Relaxed structures: CrMn2Se3

Films of CrMn2Se3 with (100) faces were cut to different thicknesses. Each has the bulk's composition, and bare surfaces. Indices refer to the conventional cell of the ordered crystal (Immm). On the cubic axes of the simpler crystal in which Cr and Mn aren't told apart, (100) is of the type {110}. The in-plane lattice was held at the bulk's, and all atoms relaxed.

CrMn2Se3 (Immm), spin-polarized, relaxed in PBEsol (Quantum ESPRESSO):
{"group": "Immm", "cell": {"a": 3.707, "b": 5.26, "c": 11.116}, "sites": [["Cr", "2a", 0, 0, 0], ["Mn", "4i", 0, 0, 0.334], ["Se", "2d", 0, 0.5, 0], ["Se", "4j", 0, 0.5, 0.337]]}

The (100) surface of CrMn2Se3 (Immm), 3.7 Å film, spin-polarized, relaxed in PBEsol (Quantum ESPRESSO):
12
Lattice="11.1157 0 0 0 5.2592 0 0 0 14.8526" pbc="T T F"
Se 0 2.63 5.389
Cr 0 0 5.86
Se 2.494 0 6.047
Se 8.622 0 6.047
Mn 2.198 2.63 6.498
Mn 8.917 2.63 6.498
Mn 3.36 0 8.354
Mn 7.756 0 8.354
Se 3.064 2.63 8.806
Se 8.052 2.63 8.806
Cr 5.558 2.63 8.992
Se 5.558 0 9.464

The (100) surface of CrMn2Se3 (Immm), 5.6 Å film, spin-polarized, relaxed in PBEsol (Quantum ESPRESSO):
18
Lattice="11.1157 0 0 0 5.2592 0 0 0 16.7052" pbc="T T F"
Se 1.84 0 6.562
Se 5.558 0 6.615
Se 9.275 0 6.562
Cr 5.558 2.63 6.63
Mn 1.852 2.63 6.722
Mn 9.264 2.63 6.722
Cr 0 0 8.353
Mn 3.665 0 8.353
Mn 7.45 0 8.353
Se 0 2.63 8.353
Se 3.742 2.63 8.353
Se 7.374 2.63 8.353
Mn 1.852 2.63 9.983
Mn 9.264 2.63 9.983
Se 1.84 0 10.143
Se 5.558 0 10.09
Se 9.275 0 10.143
Cr 5.558 2.63 10.075

The (100) surface of CrMn2Se3 (Immm), 7.4 Å film, spin-polarized, relaxed in PBEsol (Quantum ESPRESSO):
24
Lattice="11.1157 0 0 0 5.2592 0 0 0 18.5578" pbc="T T F"
Se 1.792 0 6.4
Se 5.558 0 6.406
Se 9.323 0 6.4
Cr 5.558 2.63 6.719
Mn 1.899 2.63 6.762
Mn 9.217 2.63 6.762
Mn 3.684 0 8.106
Mn 7.431 0 8.106
Cr 0 0 8.192
Se 0 2.63 8.419
Se 3.739 2.63 8.51
Se 7.377 2.63 8.51
Se 1.819 0 10.047
Se 9.297 0 10.047
Se 5.558 0 10.138
Cr 5.558 2.63 10.366
Mn 1.873 2.63 10.451
Mn 9.242 2.63 10.451
Cr 0 0 11.839
Mn 3.659 0 11.796
Mn 7.457 0 11.796
Se 0 2.63 12.151
Se 3.765 2.63 12.157
Se 7.35 2.63 12.157
